Monoclinic TaNbS5 from first principles

This crystal was derived from TaNbO5 (Pm; itself made from Ta2O5 by substitution) by replacing O by S.

Method
Structure relaxed by PBE in the program VASP.

Computing times, on virtual CPUs of a shared server
Method | k-points | One run
PBE (VASP) | 8×8×5 | 2.7 min on 4 CPUs
One run is the wall time to compute the 7-atom cell from scratch, at fixed geometry with those k-points, plus any analysis of its bands, orbitals and charges, which differs between methods.

A machine-learned potential finds that this structure, once disturbed, distorts and gains at least 109 meV per atom. The relaxed crystal lies within 0.1 Å of the higher symmetry Amm2. In a test of crystals so near a higher symmetry, about one in twenty had stopped over 1 meV per atom short of its minimum. The density of states is a broadened average over interpolated bands, and can be 20% or more from the value at the Fermi level itself. The formation energy's elemental references include the S8 molecule.

Structure
The crystal is monoclinic (Pm). Its primitive cell in fractional coordinates:
a, b, c = 4.913, 4.764, 7.801 Å; α, β, γ = 90°, 108.45°, 90°
S 0.6621 0.5 0.8228
S 0.3381 0.5 0.1782
S 0.1692 0 0.8365
S 0.8289 0 0.16
S 0.5 0 0.5004
Nb 0.3395 0 0.1826
Ta 0.6621 0 0.8195

Properties
Method | Formation energy (eV/atom) | Volume per atom (Å³) | Density of states at E_F (states/eV per atom)
PBE | −0.607 | 24.74 | 0.57

It has no band gap in PBE, and the states at the Fermi level are mainly S p. The machine-learned potential MACE-MPA-0 has no result, as it relaxes the crystal to another structure.